Sr4In2Ag6Sn3Ge5 (Fmm2)

Sr4In2Ag6Sn3Ge5 was built from Sr2InAu3Sn4 (P-4m2) by replacing 62.5% of the Sn by Ge in an ordered pattern, then replacing Au by Ag.

Method
The geometry is from r2SCAN (our DFT code, 500 eV cutoff) under symmetry constraints. Values from the hybrid HSE06 (our DFT code) and PBEsol (our DFT code) follow a separate relaxation.

Computing times, on virtual CPUs of a shared AMD EPYC server
Method | k-points | One run
r2SCAN (our DFT code) | 5×5×5 | 3.5 min on 2 CPUs
r2SCAN (VASP) | 5×5×5 | not given
PBEsol (our DFT code) | 5×5×5 | 2.6 min on 2 CPUs
r2SCAN+SOC (our DFT code) | 5×5×5 | 3.3 min on 8 CPUs
HSE06 (our DFT code) | 5×5×5 | 5 min on 16 CPUs
One run is the wall time to compute the 20-atom cell from scratch, at fixed geometry with those k-points, plus any analysis of its bands, orbitals and charges, which differs between methods.

HSE06 tends to make a metal's bands too wide and its moments too large, so a GGA is often nearer to measurement. The density of states is a broadened average over interpolated bands, and can be 20% or more from the value at the Fermi level itself.

Structure
The crystal is orthorhombic (Fmm2). Its primitive cell in extended XYZ format, in Å:
20
Lattice="-4.4212 4.4871 0 -4.4212 -4.4871 0 4.4212 0 11.95" pbc="T T T"
Sr -4.421 -2.244 3.029
Sr -4.421 2.244 3.029
Sr 2.211 0 9.026
Sr -2.211 0 8.957
In -2.211 2.162 11.899
In -2.211 -2.162 11.899
Ge -2.211 -2.263 5.981
Ge -2.211 2.263 5.981
Ge 0 2.244 10.247
Ge 0 -2.244 10.247
Ge -6.632 0 1.686
Sn 0.037 0 6.015
Sn -4.459 0 6.015
Sn -2.211 0 1.662
Ag -4.355 0 11.867
Ag -0.066 0 11.867
Ag 0 2.244 7.685
Ag 0 -2.244 7.685
Ag -6.632 0 4.253
Ag -2.211 0 4.37

Properties
Method | Formation energy (eV/atom) | Volume per atom (Å³) | Density of states within 0.4 eV of E_F (states/eV per atom)
r2SCAN | −0.353 | 23.71 | 0.26
HSE06 | −0.334 | 23.87 | 0.22
PBEsol | −0.371 | 23.04 | 0.28

It has no band gap in r2SCAN. It has none in HSE06 either.

Stability
At 0 K, the machine-learned potential PET-MAD-S 1.6 finds it unstable against strain.